Relaxed structures: GaF3

One point defect at a time was put into GaF3: Ga vacancy; Ga interstitial; H interstitial. The perfect cell has 32 atoms. Its lattice was held, and the atoms relaxed.

A neutral Ga interstitial in GaF3 (R-3c), 32-atom cell, relaxed in PBE (VASP):
{"group": "R3", "cell": {"a": 10.206, "c": 13.289}, "sites": [["F", "9b", 0.0001, 0.8226, 0.7519], ["F", "9b", 0.0001, 0.2218, 0.2519], ["F", "9b", 0.019, 0.1606, 0.922], ["F", "9b", 0.0244, 0.6667, 0.9185], ["F", "9b", 0.0292, 0.8593, 0.4132], ["F", "9b", 0.0302, 0.3635, 0.4186], ["F", "9b", 0.1605, 0.019, 0.5817], ["F", "9b", 0.1699, 0.1405, 0.0905], ["Ga", "3a", 0, 0, 0.0054], ["Ga", "3a", 0, 0, 0.2519], ["Ga", "3a", 0, 0, 0.4982], ["Ga", "9b", 0.0153, 0.5082, 0.5019], ["Ga", "9b", 0.1737, 0.8249, 0.3352]]}

A neutral H interstitial in GaF3 (R-3c), 32-atom cell, relaxed in PBE (VASP):
{"group": "P-1", "cell": {"a": 7.372, "b": 7.372, "c": 7.372, "alpha": 87.62, "beta": 87.62, "gamma": 87.62}, "sites": [["F", "2i", 0.0467, 0.6489, 0.4998], ["F", "2i", 0.0521, 0.999, 0.6779], ["F", "2i", 0.053, 0.5025, 0.1813], ["F", "2i", 0.0724, 0.1719, 0.002], ["F", "2i", 0.245, 0.6979, 0.8069], ["F", "2i", 0.245, 0.8076, 0.1961], ["F", "2i", 0.2495, 0.1998, 0.3145], ["F", "2i", 0.25, 0.3058, 0.6932], ["F", "2i", 0.4369, 0.8044, 0.4998], ["F", "2i", 0.4445, 0.5, 0.3057], ["F", "2i", 0.445, 0.0004, 0.8048], ["F", "2i", 0.4456, 0.305, 0.0007], ["Ga", "2i", 0.0053, 0.247, 0.2399], ["Ga", "2i", 0.0056, 0.2432, 0.7631], ["Ga", "2i", 0.4979, 0.7502, 0.2497], ["Ga", "2i", 0.4982, 0.7502, 0.7489], ["H", "1g", 0, 0.5, 0.5]]}
